Relaxed structures: ZrO2

In ZrO2, one Zr atom in 8 was replaced by Nb or Hf. All runs used one cell of 24 atoms, in which the atoms and the lattice relaxed.

Nb substituting for Zr in ZrO2 (P21/c), 1 in 8, spin-polarized, relaxed in PBE:
24
Lattice="4.2668 0.0213 5.2705 -5.1549 5.2028 0.035 -5.1919 -5.2395 0.0229" pbc="T T T"
O -2.384 1.328 0.14
O -7.5 1.3 0.17
O -5.679 -0.898 0.788
O -0.463 -0.923 0.79
Zr -3.938 0.21 1.131
Zr -9.098 0.195 1.157
Zr -1.699 -2.385 1.545
Zr -1.693 2.826 1.546
O -5.154 -3.514 1.868
O -5.136 1.677 1.909
O -3.276 3.926 2.549
O -3.273 -1.273 2.552
O -2.814 -3.96 2.785
O -2.731 1.255 2.797
O -0.898 3.556 3.419
O -0.954 -1.687 3.458
Zr -4.41 -2.853 3.774
Zr -4.351 2.333 3.797
Nb -2.132 -0.26 4.207
Zr 3.026 -0.216 4.168
O -5.627 0.912 4.55
O -0.487 0.931 4.494
O -3.72 -1.33 5.181
O 1.434 -1.336 5.166

Hf substituting for Zr in ZrO2 (P21/c), 1 in 8, relaxed in PBE:
24
Lattice="4.2946 -0.0001 5.2888 -5.1847 5.2363 0.0107 -5.1879 -5.2395 0.0135" pbc="T T T"
O -7.537 1.334 0.143
O -2.364 1.343 0.135
O -5.663 -0.906 0.804
O -0.47 -0.91 0.795
Zr -9.128 0.224 1.133
Zr -3.944 0.225 1.123
Zr -1.69 -2.389 1.545
Zr -1.688 2.846 1.539
O -5.158 -3.526 1.863
O -5.157 1.711 1.866
O -3.27 -1.271 2.534
O -3.272 3.96 2.527
O -2.806 -3.966 2.786
O -2.8 1.267 2.79
O -0.92 -1.705 3.449
O -0.916 3.529 3.443
Zr -4.393 -2.854 3.774
Zr -4.391 2.389 3.772
Hf -2.14 -0.228 4.197
Zr 3.051 -0.23 4.18
O -5.607 0.907 4.517
O -0.425 0.905 4.499
O -3.715 -1.345 5.174
O 1.468 -1.349 5.17
